Relaxed structures: W2Se3Te

Biaxial strain was applied to W2Se3Te in the (0001) plane. Positive strain is tensile. The atoms and the rest of the lattice relaxed, so that the only stress is the imposed one.

W2Se3Te (P3m1), +1% biaxial strain in the (0001) plane, relaxed in rev-vdW-DF2 (VASP):
{"group": "P3m1", "cell": {"a": 3.393, "c": 13.285}, "sites": [["Se", "1a", 0, 0, 0.3843], ["Se", "1c", "2/3", "1/3", 0.621], ["Se", "1c", "2/3", "1/3", 0.8701], ["Te", "1a", 0, 0, 0.1183], ["W", "1a", 0, 0, 0.7456], ["W", "1c", "2/3", "1/3", 0.2607]]}

W2Se3Te (P3m1), +2% biaxial strain in the (0001) plane, relaxed in rev-vdW-DF2 (VASP):
{"group": "P3m1", "cell": {"a": 3.426, "c": 13.226}, "sites": [["Se", "1a", 0, 0, 0.3839], ["Se", "1c", "2/3", "1/3", 0.6213], ["Se", "1c", "2/3", "1/3", 0.8698], ["Te", "1a", 0, 0, 0.1187], ["W", "1a", 0, 0, 0.7456], ["W", "1c", "2/3", "1/3", 0.2607]]}

W2Se3Te (P3m1), +3% biaxial strain in the (0001) plane, relaxed in rev-vdW-DF2 (VASP):
{"group": "P3m1", "cell": {"a": 3.46, "c": 13.167}, "sites": [["Se", "1a", 0, 0, 0.3835], ["Se", "1c", "2/3", "1/3", 0.6215], ["Se", "1c", "2/3", "1/3", 0.8695], ["Te", "1a", 0, 0, 0.1192], ["W", "1a", 0, 0, 0.7456], ["W", "1c", "2/3", "1/3", 0.2607]]}

W2Se3Te (P3m1), +3% biaxial strain in the (0001) plane, other dimensions held, relaxed in rev-vdW-DF2 (VASP):
{"group": "P3m1", "cell": {"a": 3.46, "c": 13.347}, "sites": [["Se", "1a", 0, 0, 0.3819], ["Se", "1c", "2/3", "1/3", 0.6231], ["Se", "1c", "2/3", "1/3", 0.868], ["Te", "1a", 0, 0, 0.1208], ["W", "1a", 0, 0, 0.7456], ["W", "1c", "2/3", "1/3", 0.2606]]}
